LuFeSi (P4/nmm)

This crystal was derived from ScFeSi (Pnma) by replacing Sc by Lu, then relaxing it anew from a structure of space group P4/nmm.

PBEsol: plane-wave DFT (our DFT code), gave the structure
HSE06: hybrid DFT (our DFT code), relaxed for itself
PET-OMat-S: machine-learned potential, relaxed for itself
r2SCAN: meta-GGA DFT (our DFT code), relaxed for itself

Computing times, on virtual CPUs of a shared AMD EPYC server
Method | k-points | One run
PBEsol (our DFT code) | 10×10×6 | 38 s on 1 CPU
r2SCAN (our DFT code) | 10×10×6 | 35 s on 1 CPU
mBEEF (VASP) | 10×10×6 | not given
HSE06 (our DFT code) | 10×10×6 | 53 s on 8 CPUs
PET-OMat-S | n/a | under 1 s on 1 CPU
One run is the wall time to compute the 6-atom cell from scratch, at fixed geometry with those k-points, plus any analysis of its bands, orbitals and charges, which differs between methods.

The properties listed below are for a state with no moment on Fe. HSE06 tends to make a metal's bands too wide and its moments too large, so a GGA is often nearer to measurement. The density of states is a broadened average over interpolated bands, and can be 20% or more from the value at the Fermi level itself. A review of the runs doubts the formation energy from r2SCAN (our DFT code), HSE06 (our DFT code) and mBEEF (VASP), as a missing or small moment may come from starting with too little spin, or none.

Property | Method and value
Formation energy (eV/atom) | PBEsol gives −0.707, HSE06 gives −0.283, PET-OMat-S gives −0.641, r2SCAN gives −0.513
Volume per atom (Å³) | PBEsol gives 16.16, HSE06 gives 16.59, PET-OMat-S gives 16.77, r2SCAN gives 16.49
Bulk modulus (GPa) | PBEsol gives 118, PET-OMat-S gives 99, r2SCAN gives 117
Density of states at E_F (states/eV per atom) | PBEsol gives 0.86, HSE06 gives 0.48, r2SCAN gives 0.67
Shear modulus (GPa) | PBEsol gives 67, PET-OMat-S gives 56, r2SCAN gives 72
Debye temperature from elasticity (K) | PBEsol gives 359, PET-OMat-S gives 330, r2SCAN gives 373
Highest phonon at Γ (cm⁻¹) | PBEsol gives 398, PET-OMat-S gives 381, r2SCAN gives 395

It has no band gap in PBEsol. It has none in HSE06 either.

At 0 K, PBEsol finds no imaginary vibration at the zone centre.

{"space_group": "P4/nmm (No. 129, origin choice 1)", "abc_angstrom": [3.946, 3.946, 6.228], "angles": [90, 90, 90], "sites": [["Si", "2c", 0, 0.5, 0.1887], ["Lu", "2c", 0.5, 0, 0.3178], ["Fe", "2a", 0, 0, 0]]}